SrZrTe3 (P63/mmc)

This crystal was derived from BaZrSe3 (P63/mmc) by replacing Se by Te, then replacing Ba by Sr.

Method
The geometry is from PBE (GPAW, 550 eV cutoff) under symmetry constraints. Values from the machine-learned potential PET-OMat-S follow a separate relaxation.

Computing times, on virtual CPUs of a shared server
Method | k-points | One run
PBE (GPAW) | 5×5×5 | 3.7 min on 2 CPUs
PET-OMat-S | n/a | under 1 s on 1 CPU
One run is the wall time to compute the 10-atom cell from scratch, at fixed geometry with those k-points, plus any analysis of its bands, orbitals and charges, which differs between methods.

A machine-learned potential finds that this structure, once disturbed, distorts and gains at least 109 meV per atom. The density of states is a broadened average over interpolated bands, and can be 20% or more from the value at the Fermi level itself. In a related crystal, the density of states at E_F still moved on a denser k-mesh.

Structure
The crystal is hexagonal, P63/mmc (No. 194), with a = 7.714 Å, c = 6.547 Å. Its sites are Te 6h (0.1789, 0.3578, 1/4); Zr 2a (0, 0, 0); Sr 2d (2/3, 1/3, 1/4).

Stability
At 0 K, PET-OMat-S finds it unstable, with imaginary vibration at the zone centre (down to 68i cm⁻¹).

Properties
Property | Method and value
Formation energy (eV/atom) | PBE gives −1.027, PET-OMat-S gives −1.028
Volume per atom (Å³) | PBE gives 33.74, PET-OMat-S gives 33.79
Density of states at E_F (states/eV per atom) | PBE gives 0.43

It has no band gap in PBE, and the states at the Fermi level are mainly Te p and Zr d.